Relaxed structures: Sc3RhGaAl2SnGe

The Sn and Ge atoms of Sc3RhGaAl2SnGe were arranged in different patterns on the sites that they share. All patterns used one cell of 18 atoms with 4 of these sites, and the atoms and the lattice relaxed.

Sc3RhGaAl2SnGe (Imm2), relaxed in PBEsol:
{"group": "Imm2", "cell": {"a": 8.16, "b": 11.658, "c": 6.797}, "sites": [["Al", "4d", 0, 0.1143, 0.5398], ["Al", "4d", 0, 0.3826, 0.0543], ["Ga", "2a", 0, 0, 0.9019], ["Ga", "2b", 0, 0.5, 0.3908], ["Ge", "4d", 0, 0.1692, 0.1638], ["Rh", "4c", 0.2487, 0, 0.6583], ["Sc", "4c", 0.2356, 0, 0.255], ["Sc", "8e", 0.2489, 0.2024, 0.8677], ["Sn", "4d", 0, 0.3353, 0.6653]]}

Sc3RhGaAl2SnGe (Ima2), relaxed in PBEsol:
{"group": "Ima2", "cell": {"a": 8.165, "b": 11.696, "c": 6.767}, "sites": [["Al", "4b", 0.25, 0.1109, 0.2001], ["Al", "4b", 0.25, 0.6187, 0.706], ["Ga", "4b", 0.25, 0.5058, 0.3514], ["Ge", "4b", 0.25, 0.6671, 0.0847], ["Rh", "4a", 0, 0, 0.0907], ["Sc", "4a", 0, 0, 0.495], ["Sc", "8c", 0.0122, 0.7031, 0.3829], ["Sn", "4b", 0.25, 0.169, 0.5881]]}
